Relaxed structures from a DFT study of interstitial Co in WSe2 (P63/mmc)

They can include metastable forms and reference structures, such as a clean host or a free molecule. Learned potentials proposed many of the starting structures, and made any amorphous part.

A periodic cell (CoSe36W18, charge +3), relaxed in r2SCAN+rVV10:
55
Lattice="9.9001 0 0 4.95 8.5737 0 0 0 13.1509" pbc="T T T"
Se 1.6 0.928 1.609
Se 8.304 0.931 1.598
Se 4.952 0.955 1.595
Se 3.298 3.814 1.593
Se 6.612 3.819 1.59
Se 9.905 3.82 1.61
Se 4.952 6.735 1.606
Se 8.257 6.675 1.611
Se 11.555 6.676 1.613
W 3.3 1.906 3.245
W 6.593 1.909 3.244
W 4.947 4.752 3.24
W 9.887 1.922 3.286
W 8.248 4.765 3.264
W 11.554 4.764 3.267
W 6.607 7.607 3.289
W 9.901 7.63 3.267
W 13.189 7.622 3.288
Se 1.66 0.966 4.925
Se 4.954 0.978 4.918
Se 8.237 0.969 4.934
Se 3.318 3.808 4.917
Se 6.587 3.807 4.915
Se 9.902 3.83 4.937
Se 4.95 6.655 4.93
Se 8.265 6.668 4.939
Se 11.546 6.671 4.94
Se 3.305 1.902 8.206
Se 6.584 1.905 8.205
Se 9.901 1.917 8.215
Se 4.947 4.744 8.206
Se 8.264 4.767 8.227
Se 11.531 4.766 8.227
Se 6.614 7.607 8.21
Se 9.897 7.596 8.227
Se 13.189 7.607 8.22
W 4.95 0.944 9.878
W 1.662 0.954 9.859
W 8.244 0.968 9.854
W 3.294 3.813 9.877
W 6.603 3.811 9.879
W 9.901 3.819 9.902
W 4.966 6.652 9.856
W 8.256 6.663 9.9
W 11.547 6.666 9.902
Se 9.897 1.841 11.544
Se 3.296 1.9 11.531
Se 6.593 1.901 11.533
Se 4.946 4.754 11.534
Se 6.548 7.642 11.548
Se 9.897 7.618 11.55
Se 13.254 7.65 11.527
Se 8.238 4.754 11.555
Se 11.549 4.758 11.552
Co 14.836 8.563 13.149

A periodic cell (CoSe36W18, charge +1, atomic moments summing to 1.9 μB), relaxed in r2SCAN+rVV10:
55
Lattice="9.9001 0 0 4.95 8.5737 0 0 0 13.1509" pbc="T T T"
Co 3.209 1.904 0.523
Se 5.011 0.937 1.628
Se 6.617 3.824 1.643
Se 9.903 3.81 1.642
Se 3.328 3.898 1.645
Se 8.25 6.665 1.643
Se 11.551 6.674 1.646
Se 1.544 0.876 1.655
Se 8.245 0.959 1.653
Se 4.957 6.666 1.659
W 3.298 1.907 3.295
W 6.604 1.926 3.311
W 9.88 1.911 3.322
W 4.977 4.762 3.322
W 8.257 4.762 3.308
W 11.537 4.761 3.307
W 6.605 7.591 3.332
W 9.887 7.609 3.307
W 13.195 7.618 3.312
Se 1.663 0.959 4.963
Se 4.944 0.961 4.955
Se 8.245 0.954 4.98
Se 3.304 3.807 4.96
Se 6.62 3.815 4.986
Se 9.908 3.816 4.981
Se 4.947 6.668 4.988
Se 8.268 6.664 4.987
Se 11.549 6.67 4.972
Se 3.302 1.904 8.193
Se 6.611 1.906 8.174
Se 9.892 1.904 8.179
Se 4.959 4.769 8.173
Se 8.25 4.761 8.195
Se 11.537 4.768 8.173
Se 6.597 7.612 8.178
Se 9.9 7.606 8.174
Se 13.196 7.618 8.191
W 1.63 0.94 9.834
W 4.989 0.934 9.826
W 6.599 3.809 9.848
W 9.91 3.809 9.849
W 3.304 3.853 9.825
W 4.957 6.669 9.848
W 8.253 6.678 9.849
W 11.547 6.666 9.848
W 8.254 0.958 9.85
Se 3.318 1.914 11.412
Se 6.601 1.899 11.509
Se 9.9 1.899 11.511
Se 4.947 4.764 11.507
Se 8.248 4.76 11.508
Se 11.55 4.762 11.511
Se 6.596 7.619 11.509
Se 9.902 7.616 11.511
Se 13.196 7.616 11.509

A periodic cell (CoSe36W18, charge -1), relaxed in r2SCAN+rVV10:
55
Lattice="9.9001 0 0 4.95 8.5737 0 0 0 13.1509" pbc="T T T"
Co 3.282 1.896 0.608
Se 1.558 0.905 1.559
Se 5.036 0.921 1.563
Se 8.25 0.966 1.645
Se 6.606 3.816 1.629
Se 9.903 3.814 1.629
Se 3.313 3.899 1.557
Se 4.957 6.664 1.643
Se 8.253 6.672 1.629
Se 11.551 6.67 1.643
W 3.291 1.899 3.235
W 6.6 1.921 3.304
W 9.887 1.917 3.304
W 4.962 4.753 3.301
W 8.249 4.763 3.292
W 11.538 4.754 3.297
W 6.604 7.603 3.302
W 9.887 7.609 3.298
W 13.196 7.618 3.294
Se 1.677 0.969 4.927
Se 4.924 0.97 4.925
Se 3.302 3.78 4.926
Se 8.249 0.952 4.96
Se 6.61 3.818 4.965
Se 9.901 3.817 4.96
Se 4.949 6.669 4.959
Se 8.253 6.669 4.96
Se 11.553 6.67 4.956
Se 3.298 1.904 8.22
Se 6.6 1.906 8.199
Se 9.895 1.904 8.197
Se 4.952 4.76 8.199
Se 8.251 4.762 8.21
Se 11.546 4.762 8.199
Se 6.597 7.614 8.196
Se 9.899 7.617 8.198
Se 13.199 7.619 8.206
W 1.642 0.947 9.859
W 4.965 0.948 9.863
W 8.254 0.962 9.864
W 3.303 3.829 9.864
W 6.603 3.812 9.864
W 9.911 3.808 9.866
W 4.96 6.668 9.864
W 8.254 6.68 9.865
W 11.55 6.669 9.861
Se 3.292 1.902 11.541
Se 6.594 1.901 11.527
Se 9.904 1.897 11.529
Se 4.947 4.759 11.527
Se 8.251 4.762 11.524
Se 11.55 4.762 11.528
Se 6.598 7.624 11.529
Se 9.9 7.62 11.528
Se 13.198 7.618 11.521

A periodic cell (CoSe36W18, atomic moments summing to 1 μB), relaxed in r2SCAN+rVV10:
55
Lattice="9.9001 0 0 4.95 8.5737 0 0 0 13.1509" pbc="T T T"
Co 3.281 1.899 0.562
Se 1.583 0.917 1.604
Se 5.007 0.932 1.611
Se 8.253 0.961 1.645
Se 6.603 3.814 1.635
Se 9.905 3.814 1.637
Se 3.308 3.874 1.609
Se 4.956 6.669 1.643
Se 8.254 6.673 1.635
Se 11.552 6.67 1.642
W 3.296 1.9 3.294
W 6.603 1.913 3.302
W 9.89 1.913 3.31
W 4.957 4.761 3.302
W 8.248 4.761 3.295
W 11.537 4.761 3.308
W 6.601 7.607 3.308
W 9.893 7.608 3.307
W 13.198 7.618 3.301
Se 1.658 0.958 4.953
Se 4.946 0.956 4.95
Se 8.249 0.951 4.968
Se 3.301 3.804 4.951
Se 6.606 3.815 4.966
Se 9.897 3.817 4.969
Se 4.948 6.669 4.968
Se 8.253 6.665 4.968
Se 11.556 6.672 4.968
Se 3.299 1.904 8.207
Se 6.604 1.908 8.185
Se 9.894 1.906 8.187
Se 4.955 4.763 8.186
Se 8.25 4.762 8.201
Se 11.542 4.764 8.185
Se 6.598 7.613 8.186
Se 9.899 7.612 8.185
Se 13.199 7.619 8.196
W 1.633 0.943 9.848
W 4.975 0.94 9.845
W 3.302 3.839 9.847
W 8.253 0.961 9.855
W 6.599 3.81 9.857
W 9.909 3.809 9.857
W 4.958 6.667 9.855
W 8.253 6.679 9.857
W 11.548 6.668 9.852
Se 3.302 1.904 11.477
Se 6.598 1.9 11.518
Se 9.898 1.898 11.519
Se 4.947 4.762 11.519
Se 8.249 4.762 11.517
Se 11.55 4.765 11.519
Se 6.594 7.62 11.519
Se 9.903 7.618 11.518
Se 13.198 7.618 11.514

A periodic cell (CoSe36W18, charge +2, atomic moments summing to 2.9 μB), relaxed in r2SCAN+rVV10:
55
Lattice="9.9001 0 0 4.95 8.5737 0 0 0 13.1509" pbc="T T T"
Co 3.292 1.904 0.525
Se 6.614 3.819 1.645
Se 9.895 3.818 1.644
Se 3.303 3.917 1.649
Se 8.253 6.663 1.645
Se 1.559 0.901 1.653
Se 5.042 0.904 1.651
Se 8.251 0.96 1.659
Se 4.957 6.666 1.657
Se 11.548 6.669 1.653
W 3.296 1.902 3.288
W 6.607 1.927 3.319
W 9.884 1.925 3.32
W 4.974 4.757 3.318
W 8.249 4.762 3.31
W 11.522 4.761 3.318
W 6.609 7.596 3.32
W 9.886 7.598 3.32
W 13.194 7.615 3.311
Se 1.663 0.961 4.96
Se 4.939 0.961 4.96
Se 8.249 0.952 4.979
Se 3.301 3.8 4.957
Se 6.609 3.818 4.99
Se 9.898 3.817 4.99
Se 4.949 6.668 4.979
Se 8.252 6.666 4.991
Se 11.551 6.67 4.982
Se 3.3 1.904 8.192
Se 6.61 1.906 8.174
Se 9.888 1.904 8.174
Se 4.957 4.768 8.174
Se 8.25 4.762 8.196
Se 11.541 4.768 8.173
Se 6.595 7.608 8.174
Se 9.902 7.606 8.173
Se 13.198 7.617 8.19
W 1.618 0.935 9.825
W 4.991 0.932 9.826
W 8.253 0.958 9.848
W 6.598 3.811 9.848
W 9.911 3.808 9.848
W 3.302 3.857 9.826
W 4.956 6.668 9.848
W 8.253 6.681 9.848
W 11.55 6.668 9.848
Se 3.3 1.904 11.387
Se 6.601 1.901 11.506
Se 9.895 1.899 11.506
Se 4.948 4.766 11.507
Se 8.249 4.762 11.502
Se 11.547 4.766 11.509
Se 6.593 7.617 11.506
Se 9.902 7.615 11.509
Se 13.197 7.618 11.508

A periodic cell (CoSe76W38, charge +1, atomic moments summing to 1.9 μB), relaxed in r2SCAN+rVV10:
115
Lattice="-11.5501 -8.5737 0 -13.2001 5.7158 0 -6.6001 0 -13.1509" pbc="T T T"
Co -28.151 -0.95 -12.651
Se -16.614 -7.703 -11.487
Se -24.749 -4.776 -11.504
Se -21.452 -4.763 -11.502
Se -18.158 -4.764 -11.506
Se -14.828 -4.67 -11.493
Se -26.347 -1.931 -11.51
Se -23.087 -1.902 -11.503
Se -19.798 -1.903 -11.503
Se -16.507 -1.891 -11.503
Se -13.185 -1.889 -11.498
Se -9.894 -1.902 -11.494
Se -14.849 0.949 -11.502
Se -24.736 0.965 -11.508
Se -21.447 0.951 -11.498
Se -18.153 0.952 -11.498
Se -11.55 0.954 -11.501
Se -8.273 0.951 -11.496
Se -19.811 3.791 -11.492
Se -16.509 3.797 -11.505
W -14.856 -6.667 -9.85
W -18.18 -6.66 -9.829
W -26.412 -3.829 -9.842
W -23.104 -3.809 -9.842
W -19.8 -3.809 -9.84
W -16.518 -3.802 -9.841
W -13.168 -3.796 -9.828
W -21.446 -0.954 -9.836
W -18.152 -0.951 -9.835
W -14.848 -0.954 -9.837
W -8.249 -0.952 -9.827
W -24.737 -0.934 -9.841
W -11.545 -0.946 -9.831
W -23.097 1.904 -9.834
W -19.802 1.898 -9.828
W -16.499 1.902 -9.836
W -13.2 1.901 -9.836
W -9.908 1.907 -9.832
W -18.153 4.725 -9.816
Se -16.501 -7.621 -8.186
Se -21.454 -4.756 -8.176
Se -18.153 -4.757 -8.167
Se -14.848 -4.763 -8.191
Se -11.54 -4.764 -8.162
Se -26.405 -1.903 -8.196
Se -23.1 -1.905 -8.176
Se -19.799 -1.907 -8.172
Se -16.5 -1.904 -8.172
Se -13.195 -1.896 -8.166
Se -9.899 -1.906 -8.168
Se -21.45 0.947 -8.167
Se -18.146 0.949 -8.169
Se -14.849 0.949 -8.173
Se -11.553 0.957 -8.166
Se -8.261 0.955 -8.161
Se -19.807 3.799 -8.156
Se -16.491 3.799 -8.16
Se -13.202 3.81 -8.178
Se -18.148 -6.674 -4.958
Se -14.853 -6.669 -4.957
Se -11.567 -6.665 -4.978
Se -23.106 -3.827 -4.979
Se -19.793 -3.832 -4.983
Se -16.496 -3.814 -4.96
Se -13.203 -3.808 -4.958
Se -9.914 -3.795 -4.98
Se -21.447 -0.953 -4.973
Se -14.843 -0.952 -4.959
Se -18.128 -0.949 -4.984
Se -11.553 -0.947 -4.957
Se -8.251 -0.948 -4.959
Se -4.947 -0.948 -4.959
Se -19.786 1.921 -4.983
Se -16.495 1.908 -4.959
Se -13.203 1.902 -4.957
Se -9.902 1.901 -4.958
Se -14.853 4.763 -4.958
W -13.201 -7.62 -3.297
W -21.45 -4.76 -3.306
W -18.15 -4.768 -3.301
W -14.849 -4.765 -3.293
W -11.547 -4.764 -3.305
W -8.247 -4.724 -3.335
W -23.126 -1.922 -3.331
W -19.761 -1.926 -3.337
W -16.495 -1.904 -3.301
W -13.198 -1.904 -3.292
W -9.903 -1.903 -3.298
W -6.597 -1.903 -3.301
W -18.152 0.951 -3.308
W -14.85 0.951 -3.293
W -11.552 0.955 -3.292
W -8.249 0.954 -3.294
W -4.949 0.953 -3.292
W -16.501 3.812 -3.294
W -13.2 3.809 -3.298
Se -21.431 -0.949 -1.756
Se -14.849 -6.669 -1.629
Se -11.545 -6.671 -1.643
Se -23.1 -3.807 -1.644
Se -19.796 -3.809 -1.646
Se -16.501 -3.81 -1.635
Se -13.194 -3.814 -1.634
Se -9.895 -3.811 -1.644
Se -6.602 -3.809 -1.647
Se -18.148 -0.956 -1.647
Se -14.85 -0.955 -1.63
Se -11.549 -0.951 -1.629
Se -8.25 -0.953 -1.633
Se -4.952 -0.953 -1.63
Se -16.507 1.902 -1.635
Se -13.203 1.907 -1.629
Se -9.901 1.912 -1.634
Se -6.6 1.906 -1.63
Se -14.851 4.763 -1.632

A periodic cell (CoSe76W38, charge -1), relaxed in r2SCAN+rVV10:
115
Lattice="-11.5501 -8.5737 0 -13.2001 5.7158 0 -6.6001 0 -13.1509" pbc="T T T"
Co -28.054 -0.953 -12.554
Se -16.585 -7.669 -11.618
Se -14.849 -4.666 -11.617
Se -26.316 -1.952 -11.615
Se -24.747 -4.773 -11.527
Se -21.452 -4.762 -11.526
Se -18.156 -4.757 -11.545
Se -23.09 -1.901 -11.525
Se -19.799 -1.902 -11.526
Se -16.507 -1.896 -11.526
Se -13.191 -1.896 -11.527
Se -9.9 -1.902 -11.525
Se -24.744 0.958 -11.543
Se -21.449 0.953 -11.526
Se -18.152 0.954 -11.526
Se -14.848 0.952 -11.526
Se -11.549 0.954 -11.526
Se -8.26 0.958 -11.526
Se -19.803 3.802 -11.526
Se -16.501 3.805 -11.543
W -14.85 -6.668 -9.93
W -18.156 -6.65 -9.871
W -26.409 -3.823 -9.87
W -23.102 -3.809 -9.866
W -19.801 -3.808 -9.868
W -16.517 -3.811 -9.87
W -13.183 -3.81 -9.87
W -21.446 -0.952 -9.86
W -14.848 -0.953 -9.866
W -8.248 -0.951 -9.866
W -24.743 -0.935 -9.869
W -18.151 -0.948 -9.86
W -11.548 -0.946 -9.859
W -23.099 1.907 -9.866
W -19.802 1.904 -9.86
W -16.5 1.905 -9.867
W -13.197 1.903 -9.86
W -9.904 1.907 -9.86
W -18.141 4.751 -9.87
Se -16.478 -7.606 -8.24
Se -21.45 -4.758 -8.201
Se -18.15 -4.76 -8.204
Se -14.85 -4.788 -8.24
Se -11.55 -4.76 -8.203
Se -26.423 -1.891 -8.24
Se -23.105 -1.903 -8.202
Se -19.798 -1.907 -8.198
Se -16.497 -1.908 -8.203
Se -13.2 -1.908 -8.201
Se -9.896 -1.904 -8.201
Se -21.453 0.954 -8.197
Se -18.147 0.956 -8.198
Se -14.851 0.952 -8.201
Se -11.549 0.955 -8.193
Se -8.244 0.956 -8.203
Se -19.796 3.816 -8.201
Se -16.5 3.811 -8.204
Se -13.203 3.815 -8.202
Se -18.149 -6.67 -4.955
Se -14.852 -6.668 -4.954
Se -11.557 -6.666 -4.962
Se -23.102 -3.816 -4.961
Se -19.799 -3.815 -4.959
Se -16.501 -3.811 -4.954
Se -13.201 -3.811 -4.953
Se -9.905 -3.807 -4.96
Se -18.146 -0.951 -4.959
Se -14.849 -0.953 -4.954
Se -11.552 -0.951 -4.954
Se -8.251 -0.953 -4.954
Se -4.949 -0.951 -4.955
Se -19.796 1.91 -4.961
Se -16.501 1.905 -4.952
Se -13.201 1.904 -4.954
Se -9.9 1.906 -4.953
Se -14.85 4.764 -4.955
Se -21.45 -0.952 -4.94
W -13.201 -7.619 -3.292
W -21.45 -4.759 -3.292
W -18.152 -4.766 -3.291
W -14.851 -4.764 -3.29
W -11.547 -4.765 -3.292
W -8.25 -4.746 -3.296
W -23.115 -1.914 -3.297
W -19.787 -1.913 -3.294
W -16.498 -1.903 -3.291
W -13.2 -1.905 -3.29
W -9.902 -1.905 -3.292
W -6.598 -1.906 -3.292
W -18.154 0.951 -3.292
W -14.85 0.951 -3.29
W -11.551 0.953 -3.29
W -8.249 0.953 -3.29
W -4.95 0.953 -3.29
W -16.499 3.812 -3.291
W -13.199 3.81 -3.292
Se -14.85 -6.668 -1.626
Se -11.55 -6.67 -1.628
Se -23.101 -3.808 -1.628
Se -19.799 -3.809 -1.627
Se -16.502 -3.81 -1.628
Se -13.198 -3.812 -1.627
Se -9.898 -3.81 -1.628
Se -6.602 -3.811 -1.627
Se -21.452 -0.952 -1.622
Se -18.15 -0.954 -1.627
Se -14.85 -0.953 -1.625
Se -11.55 -0.952 -1.626
Se -8.25 -0.954 -1.628
Se -4.949 -0.953 -1.627
Se -16.502 1.905 -1.628
Se -13.201 1.906 -1.626
Se -9.9 1.908 -1.627
Se -6.601 1.905 -1.625
Se -14.849 4.764 -1.627

A periodic cell (CoSe76W38, atomic moments summing to 1 μB), relaxed in r2SCAN+rVV10:
115
Lattice="-11.5501 -8.5737 0 -13.2001 5.7158 0 -6.6001 0 -13.1509" pbc="T T T"
Co -28.058 -0.955 -12.593
Se -16.564 -7.657 -11.544
Se -24.746 -4.773 -11.512
Se -21.45 -4.763 -11.513
Se -18.151 -4.762 -11.518
Se -14.85 -4.694 -11.54
Se -26.341 -1.939 -11.54
Se -23.089 -1.904 -11.512
Se -19.798 -1.904 -11.513
Se -16.506 -1.896 -11.512
Se -13.193 -1.895 -11.512
Se -9.9 -1.904 -11.512
Se -24.749 0.954 -11.519
Se -21.451 0.951 -11.513
Se -18.153 0.954 -11.513
Se -14.85 0.953 -11.513
Se -11.55 0.953 -11.514
Se -8.262 0.955 -11.511
Se -19.806 3.801 -11.511
Se -16.501 3.809 -11.518
W -14.85 -6.668 -9.855
W -23.1 -3.811 -9.85
W -19.799 -3.81 -9.852
W -14.85 -0.951 -9.85
W -23.102 1.904 -9.852
W -16.501 1.907 -9.852
W -18.164 -6.658 -9.847
W -26.403 -3.826 -9.848
W -16.516 -3.805 -9.847
W -13.186 -3.804 -9.848
W -21.446 -0.954 -9.848
W -8.252 -0.953 -9.85
W -24.738 -0.943 -9.848
W -18.152 -0.948 -9.848
W -11.549 -0.949 -9.847
W -19.804 1.902 -9.847
W -13.198 1.902 -9.848
W -9.905 1.905 -9.847
W -18.149 4.747 -9.847
Se -16.499 -7.62 -8.201
Se -21.45 -4.761 -8.187
Se -18.154 -4.76 -8.181
Se -14.85 -4.764 -8.201
Se -11.547 -4.761 -8.182
Se -26.401 -1.905 -8.202
Se -23.096 -1.907 -8.184
Se -19.798 -1.906 -8.185
Se -16.501 -1.9 -8.184
Se -13.199 -1.9 -8.184
Se -9.9 -1.907 -8.187
Se -21.453 0.951 -8.185
Se -18.15 0.956 -8.185
Se -14.852 0.953 -8.187
Se -11.551 0.953 -8.182
Se -8.256 0.951 -8.183
Se -19.805 3.808 -8.184
Se -16.501 3.806 -8.182
Se -13.197 3.807 -8.184
Se -18.149 -6.672 -4.953
Se -14.853 -6.669 -4.954
Se -11.562 -6.666 -4.966
Se -23.104 -3.823 -4.966
Se -19.798 -3.823 -4.966
Se -16.499 -3.812 -4.953
Se -13.201 -3.81 -4.952
Se -9.909 -3.803 -4.966
Se -21.45 -0.953 -4.951
Se -18.139 -0.95 -4.966
Se -14.847 -0.954 -4.952
Se -11.552 -0.95 -4.952
Se -8.251 -0.951 -4.953
Se -4.949 -0.951 -4.953
Se -19.792 1.913 -4.966
Se -16.499 1.905 -4.951
Se -13.202 1.902 -4.952
Se -9.901 1.903 -4.951
Se -14.852 4.761 -4.953
W -13.202 -7.62 -3.293
W -21.45 -4.76 -3.294
W -18.151 -4.766 -3.292
W -14.85 -4.765 -3.289
W -11.547 -4.766 -3.294
W -8.25 -4.737 -3.309
W -23.123 -1.919 -3.309
W -19.777 -1.919 -3.309
W -16.499 -1.904 -3.292
W -13.199 -1.905 -3.288
W -9.903 -1.905 -3.292
W -6.598 -1.906 -3.292
W -18.154 0.95 -3.294
W -14.85 0.95 -3.288
W -11.552 0.953 -3.287
W -8.249 0.953 -3.289
W -4.95 0.952 -3.288
W -16.501 3.811 -3.289
W -13.199 3.808 -3.292
Se -21.449 -0.953 -1.682
Se -14.85 -6.67 -1.625
Se -11.55 -6.673 -1.632
Se -23.103 -3.809 -1.631
Se -19.798 -3.809 -1.631
Se -16.501 -3.811 -1.627
Se -13.197 -3.814 -1.627
Se -9.897 -3.81 -1.631
Se -6.604 -3.81 -1.631
Se -18.151 -0.957 -1.631
Se -14.85 -0.955 -1.624
Se -11.549 -0.952 -1.624
Se -8.251 -0.954 -1.627
Se -4.951 -0.953 -1.625
Se -16.504 1.903 -1.627
Se -13.202 1.905 -1.624
Se -9.901 1.909 -1.627
Se -6.6 1.905 -1.625
Se -14.85 4.763 -1.627

A periodic cell (CoSe76W38, charge +2, atomic moments summing to 2.8 μB), relaxed in r2SCAN+rVV10:
115
Lattice="-11.5501 -8.5737 0 -13.2001 5.7158 0 -6.6001 0 -13.1509" pbc="T T T"
Co -28.052 -0.952 -12.638
Se -16.596 -7.676 -11.496
Se -24.74 -4.784 -11.498
Se -21.454 -4.76 -11.498
Se -18.166 -4.752 -11.51
Se -14.849 -4.65 -11.497
Se -26.302 -1.961 -11.497
Se -23.077 -1.902 -11.498
Se -19.798 -1.9 -11.498
Se -16.511 -1.886 -11.499
Se -13.183 -1.885 -11.498
Se -9.894 -1.9 -11.498
Se -14.847 0.948 -11.499
Se -24.731 0.964 -11.51
Se -21.445 0.952 -11.498
Se -18.153 0.952 -11.499
Se -11.548 0.954 -11.499
Se -8.272 0.958 -11.498
Se -19.809 3.792 -11.498
Se -16.499 3.791 -11.51
W -14.849 -6.667 -9.867
W -18.172 -6.644 -9.836
W -26.408 -3.842 -9.836
W -23.102 -3.808 -9.836
W -19.8 -3.807 -9.836
W -16.529 -3.801 -9.836
W -13.168 -3.801 -9.836
W -21.443 -0.95 -9.831
W -14.848 -0.955 -9.836
W -24.727 -0.929 -9.836
W -18.153 -0.947 -9.831
W -11.542 -0.946 -9.831
W -8.247 -0.949 -9.836
W -23.096 1.907 -9.836
W -19.801 1.9 -9.831
W -16.5 1.903 -9.837
W -13.197 1.896 -9.831
W -9.908 1.909 -9.831
W -18.141 4.733 -9.836
Se -16.493 -7.616 -8.199
Se -21.453 -4.758 -8.171
Se -18.157 -4.757 -8.162
Se -14.848 -4.769 -8.199
Se -11.541 -4.757 -8.162
Se -26.405 -1.901 -8.2
Se -23.096 -1.903 -8.169
Se -19.798 -1.904 -8.167
Se -16.501 -1.902 -8.17
Se -13.193 -1.902 -8.17
Se -9.893 -1.902 -8.171
Se -14.851 0.948 -8.171
Se -21.449 0.954 -8.167
Se -18.148 0.954 -8.168
Se -11.549 0.954 -8.163
Se -8.253 0.958 -8.17
Se -19.799 3.809 -8.17
Se -16.499 3.802 -8.162
Se -13.2 3.805 -8.171
Se -18.147 -6.673 -4.958
Se -14.855 -6.668 -4.958
Se -11.571 -6.665 -4.981
Se -23.109 -3.83 -4.981
Se -19.792 -3.83 -4.981
Se -16.495 -3.813 -4.959
Se -13.203 -3.807 -4.958
Se -9.913 -3.792 -4.981
Se -21.45 -0.952 -4.971
Se -14.843 -0.953 -4.958
Se -18.128 -0.949 -4.981
Se -11.552 -0.946 -4.958
Se -8.25 -0.946 -4.959
Se -4.947 -0.947 -4.958
Se -19.787 1.923 -4.981
Se -16.496 1.907 -4.957
Se -13.204 1.901 -4.958
Se -9.901 1.902 -4.958
Se -14.855 4.761 -4.96
W -13.204 -7.62 -3.299
W -21.45 -4.758 -3.306
W -18.148 -4.766 -3.299
W -14.849 -4.764 -3.293
W -11.546 -4.764 -3.306
W -8.25 -4.717 -3.335
W -23.139 -1.927 -3.335
W -19.76 -1.927 -3.335
W -16.495 -1.905 -3.299
W -13.196 -1.903 -3.293
W -9.902 -1.9 -3.299
W -6.597 -1.901 -3.299
W -18.153 0.951 -3.305
W -14.85 0.95 -3.293
W -11.552 0.956 -3.293
W -8.249 0.956 -3.293
W -4.949 0.954 -3.292
W -16.502 3.812 -3.294
W -13.202 3.808 -3.299
Se -21.45 -0.952 -1.778
Se -14.85 -6.669 -1.63
Se -11.553 -6.671 -1.645
Se -23.105 -3.811 -1.644
Se -19.796 -3.811 -1.644
Se -16.499 -3.811 -1.633
Se -13.194 -3.813 -1.635
Se -9.899 -3.806 -1.644
Se -6.601 -3.806 -1.644
Se -18.147 -0.955 -1.644
Se -14.848 -0.955 -1.63
Se -8.25 -0.95 -1.633
Se -4.951 -0.952 -1.63
Se -11.548 -0.949 -1.63
Se -16.505 1.902 -1.635
Se -13.204 1.906 -1.63
Se -9.9 1.913 -1.635
Se -6.599 1.907 -1.63
Se -14.851 4.763 -1.633

A periodic cell (CoSe36W18, charge +1, atomic moments summing to 2 μB), relaxed in r2SCAN+rVV10:
55
Lattice="9.9001 0 0 4.95 8.5737 0 0 0 13.1509" pbc="T T T"
Se 4.952 0.957 1.629
Se 3.3 3.818 1.629
Se 6.605 3.819 1.628
Se 9.902 3.813 1.642
Se 8.248 6.676 1.642
Se 11.558 6.678 1.642
Se 1.624 0.942 1.662
Se 8.28 0.946 1.66
Se 4.954 6.705 1.66
W 3.304 1.91 3.291
W 6.59 1.908 3.292
W 9.896 1.919 3.331
W 4.946 4.757 3.292
W 8.247 4.764 3.3
W 11.55 4.764 3.299
W 6.608 7.615 3.331
W 9.898 7.625 3.299
W 13.189 7.618 3.329
Se 1.665 0.965 4.973
Se 4.952 0.966 4.956
Se 8.239 0.965 4.974
Se 3.309 3.811 4.956
Se 6.596 3.812 4.956
Se 9.903 3.83 4.973
Se 4.951 6.659 4.975
Se 8.266 6.668 4.973
Se 11.542 6.668 4.972
Se 3.308 1.906 8.173
Se 6.584 1.906 8.171
Se 9.899 1.915 8.17
Se 4.946 4.743 8.171
Se 8.254 4.761 8.188
Se 11.541 4.762 8.188
Se 6.611 7.609 8.17
Se 9.898 7.608 8.188
Se 13.185 7.609 8.172
W 4.952 0.949 9.846
W 1.66 0.956 9.816
W 8.242 0.96 9.813
W 3.3 3.81 9.846
W 6.603 3.809 9.844
W 4.954 6.654 9.813
W 9.904 3.817 9.852
W 8.259 6.665 9.852
W 11.545 6.664 9.854
Se 3.292 1.896 11.502
Se 6.601 1.897 11.502
Se 9.896 1.869 11.485
Se 4.948 4.761 11.502
Se 8.244 4.755 11.516
Se 11.55 4.756 11.516
Se 6.57 7.628 11.485
Se 9.898 7.617 11.516
Se 13.227 7.632 11.48
Co 14.841 8.568 13.148
